Relaxed structures: AlWTiHf2N5

A uniaxial stress strained AlWTiHf2N5 along [010]. Positive strain is tensile. Indices refer to the conventional cell of the ordered crystal (Imm2). The atoms and the rest of the lattice relaxed, so that the only stress is the imposed one.

AlWTiHf2N5 (Imm2), relaxed in r2SCAN (VASP):
{"group": "Imm2", "cell": {"a": 3.031, "b": 4.362, "c": 15.527}, "sites": [["Al", "2a", 0, 0, 0.1973], ["Hf", "2a", 0, 0, 0.0036], ["Hf", "2a", 0, 0, 0.3932], ["N", "2b", 0, 0.5, 0.0018], ["N", "2b", 0, 0.5, 0.2003], ["N", "2b", 0, 0.5, 0.4056], ["N", "2b", 0, 0.5, 0.6086], ["N", "2b", 0, 0.5, 0.7815], ["Ti", "2a", 0, 0, 0.6031], ["W", "2a", 0, 0, 0.8049]]}

AlWTiHf2N5 (Imm2), -2% uniaxial strain along [010], relaxed in r2SCAN (VASP):
{"group": "Imm2", "cell": {"a": 3.038, "b": 4.274, "c": 15.625}, "sites": [["Al", "2a", 0, 0, 0.1973], ["Hf", "2a", 0, 0, 0.0041], ["Hf", "2a", 0, 0, 0.3924], ["N", "2b", 0, 0.5, 0.0015], ["N", "2b", 0, 0.5, 0.2005], ["N", "2b", 0, 0.5, 0.4061], ["N", "2b", 0, 0.5, 0.6085], ["N", "2b", 0, 0.5, 0.7811], ["Ti", "2a", 0, 0, 0.6029], ["W", "2a", 0, 0, 0.8055]]}

AlWTiHf2N5 (Imm2), -2% uniaxial strain along [010], relaxed in PBEsol (VASP):
{"group": "Imm2", "cell": {"a": 3.026, "b": 4.257, "c": 15.513}, "sites": [["Al", "2a", 0, 0, 0.197], ["Hf", "2a", 0, 0, 0.0041], ["Hf", "2a", 0, 0, 0.394], ["N", "2b", 0, 0.5, 0.0016], ["N", "2b", 0, 0.5, 0.2013], ["N", "2b", 0, 0.5, 0.4045], ["N", "2b", 0, 0.5, 0.6089], ["N", "2b", 0, 0.5, 0.7829], ["Ti", "2a", 0, 0, 0.6015], ["W", "2a", 0, 0, 0.8043]]}

AlWTiHf2N5 (Imm2), -1% uniaxial strain along [010], relaxed in r2SCAN (VASP):
{"group": "Imm2", "cell": {"a": 3.035, "b": 4.318, "c": 15.574}, "sites": [["Al", "2a", 0, 0, 0.1973], ["Hf", "2a", 0, 0, 0.0039], ["Hf", "2a", 0, 0, 0.3929], ["N", "2b", 0, 0.5, 0.0017], ["N", "2b", 0, 0.5, 0.2004], ["N", "2b", 0, 0.5, 0.4058], ["N", "2b", 0, 0.5, 0.6085], ["N", "2b", 0, 0.5, 0.7814], ["Ti", "2a", 0, 0, 0.603], ["W", "2a", 0, 0, 0.8052]]}

AlWTiHf2N5 (Imm2), -1% uniaxial strain along [010], relaxed in PBEsol (VASP):
{"group": "Imm2", "cell": {"a": 3.022, "b": 4.301, "c": 15.469}, "sites": [["Al", "2a", 0, 0, 0.197], ["Hf", "2a", 0, 0, 0.0038], ["Hf", "2a", 0, 0, 0.3944], ["N", "2b", 0, 0.5, 0.0019], ["N", "2b", 0, 0.5, 0.2011], ["N", "2b", 0, 0.5, 0.4042], ["N", "2b", 0, 0.5, 0.6088], ["N", "2b", 0, 0.5, 0.7829], ["Ti", "2a", 0, 0, 0.6017], ["W", "2a", 0, 0, 0.8041]]}

AlWTiHf2N5 (Imm2), +1% uniaxial strain along [010], relaxed in r2SCAN (VASP):
{"group": "Imm2", "cell": {"a": 3.027, "b": 4.405, "c": 15.483}, "sites": [["Al", "2a", 0, 0, 0.1974], ["Hf", "2a", 0, 0, 0.0034], ["Hf", "2a", 0, 0, 0.3936], ["N", "2b", 0, 0.5, 0.0019], ["N", "2b", 0, 0.5, 0.2002], ["N", "2b", 0, 0.5, 0.4053], ["N", "2b", 0, 0.5, 0.6087], ["N", "2b", 0, 0.5, 0.7817], ["Ti", "2a", 0, 0, 0.6032], ["W", "2a", 0, 0, 0.8046]]}

AlWTiHf2N5 (Imm2), +1% uniaxial strain along [010], relaxed in PBEsol (VASP):
{"group": "Imm2", "cell": {"a": 3.015, "b": 4.388, "c": 15.389}, "sites": [["Al", "2a", 0, 0, 0.1971], ["Hf", "2a", 0, 0, 0.0034], ["Hf", "2a", 0, 0, 0.395], ["N", "2b", 0, 0.5, 0.0023], ["N", "2b", 0, 0.5, 0.2009], ["N", "2b", 0, 0.5, 0.4036], ["N", "2b", 0, 0.5, 0.6089], ["N", "2b", 0, 0.5, 0.7831], ["Ti", "2a", 0, 0, 0.602], ["W", "2a", 0, 0, 0.8037]]}

AlWTiHf2N5 (Imm2), +2% uniaxial strain along [010], relaxed in r2SCAN (VASP):
{"group": "Imm2", "cell": {"a": 3.024, "b": 4.449, "c": 15.442}, "sites": [["Al", "2a", 0, 0, 0.1974], ["Hf", "2a", 0, 0, 0.0033], ["Hf", "2a", 0, 0, 0.3939], ["N", "2b", 0, 0.5, 0.002], ["N", "2b", 0, 0.5, 0.2001], ["N", "2b", 0, 0.5, 0.4051], ["N", "2b", 0, 0.5, 0.6087], ["N", "2b", 0, 0.5, 0.7819], ["Ti", "2a", 0, 0, 0.6033], ["W", "2a", 0, 0, 0.8043]]}

AlWTiHf2N5 (Imm2), +2% uniaxial strain along [010], relaxed in PBEsol (VASP):
{"group": "Imm2", "cell": {"a": 3.012, "b": 4.431, "c": 15.351}, "sites": [["Al", "2a", 0, 0, 0.1972], ["Hf", "2a", 0, 0, 0.0032], ["Hf", "2a", 0, 0, 0.3953], ["N", "2b", 0, 0.5, 0.0025], ["N", "2b", 0, 0.5, 0.2008], ["N", "2b", 0, 0.5, 0.4034], ["N", "2b", 0, 0.5, 0.6089], ["N", "2b", 0, 0.5, 0.7832], ["Ti", "2a", 0, 0, 0.6022], ["W", "2a", 0, 0, 0.8034]]}

AlWTiHf2N5 (Imm2), +2% uniaxial strain along [010], other dimensions held, relaxed in r2SCAN (VASP):
{"group": "Imm2", "cell": {"a": 3.031, "b": 4.449, "c": 15.526}, "sites": [["Al", "2a", 0, 0, 0.1974], ["Hf", "2a", 0, 0, 0.0033], ["Hf", "2a", 0, 0, 0.3937], ["N", "2b", 0, 0.5, 0.0019], ["N", "2b", 0, 0.5, 0.2002], ["N", "2b", 0, 0.5, 0.4053], ["N", "2b", 0, 0.5, 0.6085], ["N", "2b", 0, 0.5, 0.7817], ["Ti", "2a", 0, 0, 0.6033], ["W", "2a", 0, 0, 0.8046]]}

AlWTiHf2N5 (Imm2), +2% uniaxial strain along [010], other dimensions held, relaxed in PBEsol (VASP):
{"group": "Imm2", "cell": {"a": 3.018, "b": 4.431, "c": 15.429}, "sites": [["Al", "2a", 0, 0, 0.1972], ["Hf", "2a", 0, 0, 0.0032], ["Hf", "2a", 0, 0, 0.3952], ["N", "2b", 0, 0.5, 0.0024], ["N", "2b", 0, 0.5, 0.201], ["N", "2b", 0, 0.5, 0.4035], ["N", "2b", 0, 0.5, 0.6087], ["N", "2b", 0, 0.5, 0.7831], ["Ti", "2a", 0, 0, 0.6021], ["W", "2a", 0, 0, 0.8037]]}
